Relaxed structures: Si5C3

Films of Si5C3 with (11-20) faces were cut to different thicknesses. Each has the bulk's composition, and bare surfaces. The in-plane lattice was held at the bulk's, and all atoms relaxed.

Si5C3 (P3m1), relaxed in r2SCAN:
{"group": "P3m1", "cell": {"a": 3.196, "c": 11.068}, "sites": [["C", "1b", "1/3", "2/3", 0.0441], ["C", "1b", "1/3", "2/3", 0.7196], ["C", "1c", "2/3", "1/3", 0.2695], ["Si", "1b", "1/3", "2/3", 0.2154], ["Si", "1b", "1/3", "2/3", 0.549], ["Si", "1c", "2/3", "1/3", 0.4402], ["Si", "1c", "2/3", "1/3", 0.7739], ["Si", "1c", "2/3", "1/3", 0.9883]]}

Si5C3 (P3m1), relaxed in PBEsol:
{"group": "P3m1", "cell": {"a": 3.171, "c": 11.128}, "sites": [["C", "1b", "1/3", "2/3", 0.0441], ["C", "1b", "1/3", "2/3", 0.7207], ["C", "1c", "2/3", "1/3", 0.2683], ["Si", "1b", "1/3", "2/3", 0.2141], ["Si", "1b", "1/3", "2/3", 0.5515], ["Si", "1c", "2/3", "1/3", 0.4376], ["Si", "1c", "2/3", "1/3", 0.7754], ["Si", "1c", "2/3", "1/3", 0.9883]]}

The (11-20) surface of Si5C3 (P3m1), 4.8 Å film, relaxed in r2SCAN:
24
Lattice="11.0692 0 0 0 5.5348 0 0 0 16.1696" pbc="T T F"
Si 4.972 1.102 6.078
Si 6.182 4.656 6.339
C 10.524 0.874 6.604
C 7.946 4.639 6.592
C 3.28 0.878 6.664
Si 8.781 0.693 6.753
Si 0.183 4.782 6.794
Si 2.462 4.814 6.84
Si 6.143 1.526 8.085
Si 0.134 1.843 8.085
Si 2.541 1.846 8.085
C 7.996 1.837 8.085
C 3.218 3.607 8.085
Si 5.085 3.6 8.085
C 10.49 3.617 8.085
Si 8.564 3.664 8.085
Si 2.462 4.814 9.33
Si 8.781 0.693 9.417
Si 0.183 4.782 9.376
C 3.28 0.878 9.505
C 10.524 0.874 9.565
C 7.946 4.639 9.578
Si 6.182 4.656 9.831
Si 4.972 1.102 10.092

The (11-20) surface of Si5C3 (P3m1), 4.8 Å film, relaxed in PBEsol:
24
Lattice="11.13 0 0 0 5.4911 0 0 0 16.1696" pbc="T T F"
Si 4.992 1.147 6.062
Si 6.203 4.639 6.356
C 10.586 0.878 6.589
C 7.979 4.604 6.587
C 3.312 0.868 6.678
Si 8.836 0.694 6.756
Si 0.186 4.743 6.798
Si 2.485 4.755 6.83
Si 6.201 1.435 8.085
Si 0.128 1.823 8.085
Si 2.539 1.825 8.085
C 8.043 1.827 8.085
Si 5.111 3.522 8.085
C 3.24 3.567 8.085
Si 8.605 3.644 8.085
C 10.536 3.592 8.085
Si 2.485 4.755 9.34
Si 8.836 0.694 9.413
Si 0.186 4.743 9.372
C 3.312 0.868 9.491
C 10.586 0.878 9.58
C 7.979 4.604 9.583
Si 6.203 4.639 9.813
Si 4.992 1.147 10.107

The (11-20) surface of Si5C3 (P3m1), 6.3 Å film, relaxed in r2SCAN:
32
Lattice="11.0692 0 0 0 5.5348 0 0 0 17.7543" pbc="T T F"
Si 4.828 1.097 5.781
Si 6.166 4.895 6.5
C 7.944 4.69 6.624
C 3.245 0.859 6.653
C 10.538 0.866 6.652
Si 8.808 0.705 6.828
Si 2.506 4.76 6.758
Si 0.262 4.83 6.922
Si 6.154 1.528 7.816
Si 2.558 1.828 8.046
Si 0.153 1.858 8.05
Si 5.057 3.571 8.017
Si 8.601 3.669 8.02
C 8.005 1.849 8.055
C 3.206 3.627 8.092
C 10.524 3.646 8.077
Si 5.057 0.803 9.737
C 3.206 0.86 9.663
Si 8.601 0.902 9.734
C 10.524 0.879 9.677
Si 0.153 4.625 9.704
Si 2.558 4.595 9.708
C 8.005 4.616 9.7
Si 6.154 4.295 9.939
Si 0.262 2.063 10.832
Si 8.808 3.473 10.926
Si 2.506 1.992 10.997
C 7.944 1.923 11.13
C 3.245 3.626 11.101
C 10.538 3.633 11.103
Si 6.166 2.128 11.254
Si 4.828 3.864 11.973

The (11-20) surface of Si5C3 (P3m1), 6.3 Å film, relaxed in PBEsol:
32
Lattice="11.13 0 0 0 5.4911 0 0 0 17.7543" pbc="T T F"
Si 4.848 1.167 5.81
Si 6.195 4.876 6.492
C 10.596 0.872 6.638
C 7.982 4.644 6.607
C 3.266 0.855 6.657
Si 2.53 4.707 6.743
Si 8.861 0.697 6.836
Si 0.276 4.799 6.935
Si 6.207 1.473 7.861
Si 5.071 3.518 7.976
Si 8.65 3.644 8.018
Si 0.148 1.84 8.062
Si 2.563 1.797 8.063
C 8.053 1.834 8.071
C 3.22 3.587 8.094
C 10.574 3.619 8.082
C 3.22 0.842 9.66
Si 8.65 0.899 9.736
C 10.574 0.874 9.673
Si 2.563 4.543 9.691
Si 0.148 4.585 9.693
C 8.053 4.579 9.684
Si 5.071 0.773 9.778
Si 6.207 4.218 9.894
Si 0.276 2.053 10.819
Si 8.861 3.442 10.918
Si 2.53 1.961 11.011
C 7.982 1.898 11.148
C 3.266 3.6 11.098
C 10.596 3.617 11.116
Si 6.195 2.131 11.263
Si 4.848 3.913 11.944

The (11-20) surface of Si5C3 (P3m1), 7.9 Å film, relaxed in r2SCAN:
40
Lattice="11.0692 0 0 0 5.5348 0 0 0 19.3391" pbc="T T F"
Si 4.819 1.255 5.778
Si 6.186 4.994 6.424
C 7.946 4.693 6.626
C 3.269 0.86 6.65
C 10.541 0.87 6.656
Si 8.82 0.708 6.816
Si 2.477 4.786 6.799
Si 0.256 4.819 6.903
Si 6.179 1.547 7.827
Si 5.033 3.559 7.804
Si 8.615 3.677 8.04
Si 0.141 1.833 8.086
Si 2.535 1.797 8.053
C 8.025 1.854 8.083
C 3.196 3.608 8.088
C 10.529 3.636 8.103
C 3.129 0.894 9.67
Si 5.001 0.85 9.67
Si 8.659 0.898 9.67
C 10.576 0.922 9.67
Si 6.163 4.39 9.67
Si 0.138 4.603 9.67
Si 2.55 4.57 9.67
C 8.034 4.577 9.67
C 10.529 3.636 11.236
Si 0.141 1.833 11.253
Si 2.535 1.797 11.287
C 8.025 1.854 11.256
C 3.196 3.608 11.251
Si 8.615 3.677 11.299
Si 6.179 1.547 11.512
Si 5.033 3.559 11.536
Si 0.256 4.819 12.436
Si 8.82 0.708 12.523
Si 2.477 4.786 12.541
C 3.269 0.86 12.689
C 10.541 0.87 12.683
C 7.946 4.693 12.713
Si 6.186 4.994 12.915
Si 4.819 1.255 13.561

The (11-20) surface of Si5C3 (P3m1), 7.9 Å film, relaxed in PBEsol:
40
Lattice="11.13 0 0 0 5.4911 0 0 0 19.3391" pbc="T T F"
Si 4.832 1.356 5.805
Si 6.211 4.995 6.426
C 10.603 0.874 6.642
C 7.978 4.651 6.619
C 3.303 0.848 6.657
Si 8.875 0.7 6.825
Si 2.505 4.733 6.803
Si 0.268 4.785 6.919
Si 5.051 3.509 7.756
Si 6.238 1.507 7.87
Si 8.66 3.654 8.043
Si 0.139 1.816 8.092
Si 2.54 1.766 8.06
C 8.08 1.839 8.098
C 3.216 3.562 8.097
C 10.579 3.608 8.107
Si 5.001 0.818 9.67
C 3.128 0.874 9.67
Si 8.717 0.886 9.67
C 10.634 0.908 9.67
Si 6.197 4.311 9.67
Si 2.561 4.513 9.67
C 8.072 4.542 9.67
Si 0.139 4.561 9.67
Si 0.139 1.816 11.248
C 8.08 1.839 11.241
C 3.216 3.562 11.242
C 10.579 3.608 11.232
Si 2.54 1.766 11.279
Si 8.66 3.654 11.296
Si 6.238 1.507 11.469
Si 5.051 3.509 11.583
Si 0.268 4.785 12.42
Si 8.875 0.7 12.514
Si 2.505 4.733 12.536
C 3.303 0.848 12.682
C 10.603 0.874 12.698
C 7.978 4.651 12.72
Si 6.211 4.995 12.913
Si 4.832 1.356 13.535
